Relaxed structures: CoCuSi2

The outermost plane of Cu on both faces of a (010) film of CoCuSi2 was replaced by Li, Pd or Au. The film has 16 atoms in its cell. They relaxed, at the in-plane lattice that an earlier step gave it.

A (010) film of CoCuSi2, about 12 Å thick (on the ordered crystal's own axes), relaxed in PBE (GPAW):
16
Lattice="5.2462 0 0 0 3.3573 0 0 0 23.7849" pbc="T T F"
Cu 5.06 1.679 6.763
Si 3.431 0 7.182
Si 1.759 1.679 8.146
Co 0.089 0 8.623
Co 2.724 0 9.394
Si 4.341 1.679 9.863
Si 0.94 0 10.779
Cu 2.642 1.679 11.541
Cu 0.018 1.679 12.244
Si 3.563 0 13.006
Si 1.717 1.679 13.922
Co 0.101 0 14.391
Co 2.712 0 15.161
Si 4.382 1.679 15.639
Si 0.807 0 16.602
Cu 2.437 1.679 17.022

A (010) film of CoCuSi2, about 12 Å thick (on the ordered crystal's own axes), with Li for the outermost Cu, relaxed in PBE (GPAW):
16
Lattice="5.2462 0 0 0 3.3573 0 0 0 23.259" pbc="T T F"
Li 5.174 1.679 6.104
Si 3.37 0 6.979
Si 1.751 1.679 7.938
Co 0.085 0 8.321
Co 2.723 0 9.194
Si 4.336 1.679 9.56
Si 0.911 0 10.516
Cu 2.636 1.679 11.278
Cu 0.013 1.679 11.981
Si 3.534 0 12.743
Si 1.713 1.679 13.699
Co 0.1 0 14.065
Co 2.708 0 14.938
Si 4.375 1.679 15.321
Si 0.747 0 16.28
Li 2.55 1.679 17.155

A (010) film of CoCuSi2, about 12 Å thick (on the ordered crystal's own axes), with Pd for the outermost Cu, relaxed in PBE (GPAW):
16
Lattice="5.2462 0 0 0 3.3573 0 0 0 23.259" pbc="T T F"
Pd 5.093 1.679 6.279
Si 3.523 0 6.927
Si 1.698 1.679 7.83
Co 0.076 0 8.401
Co 2.703 0 9.091
Si 4.325 1.679 9.591
Si 0.933 0 10.512
Cu 2.634 1.679 11.268
Cu 0.01 1.679 11.991
Si 3.557 0 12.748
Si 1.702 1.679 13.668
Co 0.08 0 14.168
Co 2.699 0 14.858
Si 4.321 1.679 15.429
Si 0.9 0 16.332
Pd 2.47 1.679 16.98

A (010) film of CoCuSi2, about 12 Å thick (on the ordered crystal's own axes), with Au for the outermost Cu, relaxed in PBE (GPAW):
16
Lattice="5.2462 0 0 0 3.3573 0 0 0 23.259" pbc="T T F"
Au 5.125 1.679 6.239
Si 3.368 0 6.855
Si 1.756 1.679 7.885
Co 0.077 0 8.376
Co 2.726 0 9.098
Si 4.34 1.679 9.613
Si 0.949 0 10.506
Cu 2.644 1.679 11.28
Cu 0.021 1.679 11.979
Si 3.572 0 12.753
Si 1.717 1.679 13.646
Co 0.103 0 14.161
Co 2.7 0 14.883
Si 4.379 1.679 15.374
Si 0.745 0 16.404
Au 2.502 1.679 17.02
